Relaxed structures: CuCd2GaSe4

In CuCd2GaSe4, every Se atom was replaced by S or Te. Each began in the structure of CuCd2GaSe4, and the atoms and the lattice relaxed within its symmetry.

CuCd2GaS4 (Cm), relaxed in PBE (GPAW):
{"group": "Cm", "cell": {"a": 13.357, "b": 3.979, "c": 6.91, "beta": 99.54}, "sites": [["Cd", "2a", 0.4958, 0.5, 0.9917], ["Cd", "2a", 0.4977, 0, 0.5092], ["Cu", "2a", 0.2509, 0, 0.762], ["Ga", "2a", 0.2514, 0.5, 0.237], ["S", "2a", 0.0746, 0.5, 0.1931], ["S", "2a", 0.0746, 0, 0.6908], ["S", "2a", 0.3013, 0, 0.4342], ["S", "2a", 0.3037, 0.5, 0.9321]]}

CuCd2GaS4 (Cm), held on the lattice of CuCd2GaSe4, relaxed in PBE (GPAW):
{"group": "Cm", "cell": {"a": 13.998, "b": 4.185, "c": 7.249, "beta": 99.64}, "sites": [["Cd", "2a", 0.0049, 0.5, 0.5029], ["Cd", "2a", 0.4973, 0.5, 0.995], ["Cu", "2a", 0.2329, 0, 0.8275], ["Ga", "2a", 0.2538, 0.5, 0.2241], ["S", "2a", 0.0696, 0, 0.6924], ["S", "2a", 0.0787, 0.5, 0.1883], ["S", "2a", 0.3024, 0.5, 0.9303], ["S", "2a", 0.3104, 0, 0.3895]]}
